VMo (P4/nmm)

This crystal was modelled from VW (P4/nmm) by replacing W by Mo.

We optimised the atoms and lattice with plane-wave r2SCAN in our DFT code, keeping the symmetry. For comparison we relaxed it with the hybrid HSE06 (our DFT code).

Computing times, on virtual CPUs of a shared AMD EPYC server
Method | k-points | One run
r2SCAN (our DFT code) | 11×11×6 | 20 s on 1 CPU
revTPSS (VASP) | 11×11×6 | not given
HSE06 (our DFT code) | 9×9×5 | 32 s on 2 CPUs
One run is the wall time to compute the 4-atom cell from scratch, at fixed geometry with those k-points, plus any analysis of its bands, orbitals and charges, which differs between methods.

The plasma energy is the unscreened one, from the bands' slopes on the Fermi surface, which was sampled on a fine grid of its own, and not on the k-mesh. It is not the plasmon's energy, which is shifted by transitions between bands. Among metals that have been measured, Drude fits to optical data mostly come within 10% of such values for simple and noble metals. They are up to about 40% lower for transition metals and their compounds, and lower still for strongly correlated ones. The mean over directions is a root mean square. The resistivity is only the part that phonons cause in a perfect, ordered crystal, by the Boltzmann equation with harmonic phonons and no thermal expansion. In tests, half of 74 compounds measured 1.1 to 2 times r2SCAN's value, or 1.2 to 2.1 times PBEsol's, in part from their defects. A quarter measured more, carbides often several times as much, and a few about a third less than was computed. The mean over directions is the inverse of the mean conductivity, and is near a polycrystal's value. HSE06 tends to make a metal's bands too wide and its moments too large, so a GGA is often nearer to measurement.

The crystal is tetragonal (P4/nmm). Its primitive cell in extended XYZ format, in Å:
4
Lattice="3.0639 0 0 0 3.0639 0 0 0 6.1181" pbc="T T T"
V 1.532 0 0.743
V 0 1.532 5.375
Mo 1.532 0 3.85
Mo 0 1.532 2.268

At 0 K, r2SCAN finds no imaginary vibration in a supercell of 128 atoms.

Property | Method and value
Formation energy (eV/atom) | r2SCAN gives −0.110, HSE06 gives −0.113
Volume per atom (Å³) | r2SCAN gives 14.36, HSE06 gives 14.13
Resistivity from phonons at 300 K (mean over directions), in μΩ cm | r2SCAN gives 7.0
Drude plasma energy (mean over directions), in eV | r2SCAN gives 7.25

It has no band gap in r2SCAN, and the states at the Fermi level are mainly V d and Mo d. It has none in HSE06 either.